Crystal record: RuIrNiSi6 (P3m1)

RuIrNiSi6 was derived from RuCoNiSi6 (P3m1; itself made from CoSi2 by substitution) by replacing Co by Ir.

Method
The geometry is from PBE (VASP, 450 eV cutoff) under symmetry constraints. Values from the machine-learned potential MACE-MPA-0 follow a separate relaxation.

Computing times, on virtual CPUs of a shared server
Method | k-points | One run
PBE (VASP) | 10×10×4 | 2.5 min on 2 CPUs
MACE-MPA-0 | n/a | under 1 s on 1 CPU
One run is the wall time to compute the 9-atom cell from scratch, at fixed geometry with those k-points, plus any analysis of its bands, orbitals and charges, which differs between methods.

The density of states is a broadened average over interpolated bands, and can be 20% or more from the value at the Fermi level itself. The properties listed below are for a state with no moment on Ni.

Structure
The crystal is trigonal (P3m1). Its primitive cell in POSCAR format:
RuIrNiSi6
1.0
0 3.4194 1.9742
0 -3.4194 1.9742
9.8509 0 0
Si Ir Ni Ru
6 1 1 1
Direct
0 0 0.7543
0.6667 0.3333 0.9075
0.6667 0.3333 0.4105
0.3333 0.6667 0.575
0.3333 0.6667 0.0935
0 0 0.2591
0 0 0.0097
0.3333 0.6667 0.3324
0.6667 0.3333 0.6578

Stability
At 0 K, MACE-MPA-0 finds no imaginary vibration in a supercell of 36 atoms.

Properties
Method | Formation energy (eV/atom) | Volume per atom (Å³) | Bulk modulus (GPa) | Density of states at E_F (states/eV per atom)
PBE | −0.378 | 14.78 | n/a | 0.38
MACE-MPA-0 | −0.391 | 14.82 | 168 | n/a

It has no band gap in PBE.